Relaxed structures: GaBr2I

In GaBr2I, every Ga atom was replaced by Sc or Bi. Each began in the structure of GaBr2I, and the atoms and the lattice relaxed within its symmetry.

GaBr2I (P63/mmc), relaxed in r2SCAN (VASP):
{"group": "P6_3/mmc", "cell": {"a": 4.649, "c": 17.301}, "sites": [["Br", "4f", "1/3", "2/3", 0.0926], ["Ga", "2a", 0, 0, 0], ["I", "2c", "1/3", "2/3", 0.25]]}

GaBr2I (P63/mmc), relaxed in PBEsol (VASP):
{"group": "P6_3/mmc", "cell": {"a": 4.551, "c": 17.149}, "sites": [["Br", "4f", "1/3", "2/3", 0.0921], ["Ga", "2a", 0, 0, 0], ["I", "2c", "1/3", "2/3", 0.25]]}

ScBr2I (P63/mmc), unstable to distortion according to a learned potential, relaxed in PBEsol (VASP):
{"group": "P6_3/mmc", "cell": {"a": 3.606, "c": 21.886}, "sites": [["Br", "4f", "1/3", "2/3", 0.0766], ["I", "2c", "1/3", "2/3", 0.25], ["Sc", "2a", 0, 0, 0]]}

BiBr2I (P63/mmc), unstable to distortion according to a learned potential, relaxed in PBEsol (VASP):
{"group": "P6_3/mmc", "cell": {"a": 3.732, "c": 21.369}, "sites": [["Bi", "2a", 0, 0, 0], ["Br", "4f", "1/3", "2/3", 0.1012], ["I", "2c", "1/3", "2/3", 0.25]]}

ScBr2I (P63/mmc), held on the lattice of GaBr2I, relaxed in r2SCAN (VASP) (doubtful):
{"group": "P6_3/mmc", "cell": {"a": 4.657, "c": 17.285}, "sites": [["Br", "4f", "1/3", "2/3", 0.0579], ["I", "2c", "1/3", "2/3", 0.25], ["Sc", "2a", 0, 0, 0]]}

ScBr2I (P63/mmc), held on the lattice of GaBr2I, relaxed in PBEsol (VASP):
{"group": "P6_3/mmc", "cell": {"a": 4.55, "c": 17.152}, "sites": [["Br", "4f", "1/3", "2/3", 0.061], ["I", "2c", "1/3", "2/3", 0.25], ["Sc", "2a", 0, 0, 0]]}
